Relaxed structures: Ba3Pb5O8

In Ba3Pb5O8, every Ba atom was replaced by Ge, Sr or Sn. Each began in the structure of Ba3Pb5O8, and the atoms and the lattice relaxed within its symmetry.

Ba3Pb5O8 (I4mm), unstable to distortion according to a learned potential, relaxed in r2SCAN (VASP):
{"group": "I4mm", "cell": {"a": 8.573, "c": 8.781}, "sites": [["Ba", "2a", 0, 0, 0.8257], ["Ba", "4b", 0, 0.5, 0.3518], ["O", "8d", 0, 0.2429, 0.5312], ["O", "8d", 0, 0.2503, 0.9931], ["Pb", "2a", 0, 0, 0.4059], ["Pb", "8c", 0.2342, 0.2342, 0.117]]}

Ba3Pb5O8 (I4mm), unstable to distortion according to a learned potential, relaxed in PBEsol (VASP):
{"group": "I4mm", "cell": {"a": 8.554, "c": 8.52}, "sites": [["Ba", "2a", 0, 0, 0.828], ["Ba", "4b", 0, 0.5, 0.3497], ["O", "8d", 0, 0.2432, 0.5293], ["O", "8d", 0, 0.2514, 0.9943], ["Pb", "2a", 0, 0, 0.4001], ["Pb", "8c", 0.2356, 0.2356, 0.1196]]}

Ba3Pb5O8 (I4mm), unstable to distortion according to a learned potential, relaxed in rSCAN (VASP):
{"group": "I4mm", "cell": {"a": 8.547, "c": 8.751}, "sites": [["Ba", "2a", 0, 0, 0.8278], ["Ba", "4b", 0, 0.5, 0.3509], ["O", "8d", 0, 0.2423, 0.5308], ["O", "8d", 0, 0.2511, 0.9937], ["Pb", "2a", 0, 0, 0.4057], ["Pb", "8c", 0.2355, 0.2355, 0.1166]]}

Ba3Pb5O8 (I4mm), unstable to distortion according to a learned potential, relaxed in LDA (SIESTA) (doubtful: it relaxed to a cell whose proportions differ from the given one's by over 8%):
{"group": "I4mm", "cell": {"a": 8.633, "c": 8.012}, "sites": [["Ba", "2a", 0, 0, 0.8323], ["Ba", "4b", 0, 0.5, 0.3384], ["O", "8d", 0, 0.2427, 0.526], ["O", "8d", 0, 0.255, 0.9998], ["Pb", "2a", 0, 0, 0.3873], ["Pb", "8c", 0.2394, 0.2394, 0.1252]]}

Pb5Ge3O8 (I4mm), unstable to distortion according to a learned potential, relaxed in PBEsol (VASP):
{"group": "I4mm", "cell": {"a": 7.615, "c": 9.455}, "sites": [["Ge", "2a", 0, 0, 0.8866], ["Ge", "4b", 0, 0.5, 0.3965], ["O", "8d", 0, 0.2423, 0.9799], ["O", "8d", 0, 0.2704, 0.5001], ["Pb", "2a", 0, 0, 0.3785], ["Pb", "8c", 0.2442, 0.2442, 0.1305]]}

Sr3Pb5O8 (I4mm), unstable to distortion according to a learned potential, relaxed in PBEsol (VASP):
{"group": "I4mm", "cell": {"a": 8.422, "c": 8.281}, "sites": [["O", "8d", 0, 0.248, 0.5322], ["O", "8d", 0, 0.2483, 0.9817], ["Pb", "2a", 0, 0, 0.3998], ["Pb", "8c", 0.2317, 0.2317, 0.1223], ["Sr", "2a", 0, 0, 0.8296], ["Sr", "4b", 0, 0.5, 0.3628]]}

Sn3Pb5O8 (I4mm), relaxed in PBEsol (VASP):
{"group": "I4mm", "cell": {"a": 7.818, "c": 9.862}, "sites": [["O", "8d", 0, 0.2472, 0.9912], ["O", "8d", 0, 0.2576, 0.4988], ["Pb", "2a", 0, 0, 0.3791], ["Pb", "8c", 0.2493, 0.2493, 0.1246], ["Sn", "2a", 0, 0, 0.885], ["Sn", "4b", 0, 0.5, 0.3889]]}

Sn3Pb5O8 (I4mm), relaxed in rSCAN (VASP):
{"group": "I4mm", "cell": {"a": 7.794, "c": 10.226}, "sites": [["O", "8d", 0, 0.247, 0.991], ["O", "8d", 0, 0.2583, 0.4994], ["Pb", "2a", 0, 0, 0.3842], ["Pb", "8c", 0.2486, 0.2486, 0.1196], ["Sn", "2a", 0, 0, 0.8889], ["Sn", "4b", 0, 0.5, 0.3936]]}

Sn3Pb5O8 (I4mm), relaxed in LDA (SIESTA):
{"group": "I4mm", "cell": {"a": 7.836, "c": 9.603}, "sites": [["O", "8d", 0, 0.2474, 0.9917], ["O", "8d", 0, 0.2571, 0.4981], ["Pb", "2a", 0, 0, 0.3752], ["Pb", "8c", 0.2497, 0.2497, 0.1279], ["Sn", "2a", 0, 0, 0.8824], ["Sn", "4b", 0, 0.5, 0.3858]]}

Sr3Pb5O8 (I4mm), held on the lattice of Ba3Pb5O8, relaxed in r2SCAN (VASP):
{"group": "I4mm", "cell": {"a": 8.572, "c": 8.782}, "sites": [["O", "8d", 0, 0.2471, 0.5266], ["O", "8d", 0, 0.2475, 0.9843], ["Pb", "2a", 0, 0, 0.4056], ["Pb", "8c", 0.2339, 0.2339, 0.114], ["Sr", "2a", 0, 0, 0.8438], ["Sr", "4b", 0, 0.5, 0.3755]]}

Sr3Pb5O8 (I4mm), held on the lattice of Ba3Pb5O8, relaxed in PBEsol (VASP):
{"group": "I4mm", "cell": {"a": 8.554, "c": 8.521}, "sites": [["O", "8d", 0, 0.2475, 0.5268], ["O", "8d", 0, 0.2482, 0.9842], ["Pb", "2a", 0, 0, 0.4019], ["Pb", "8c", 0.2342, 0.2342, 0.1165], ["Sr", "2a", 0, 0, 0.8428], ["Sr", "4b", 0, 0.5, 0.3726]]}
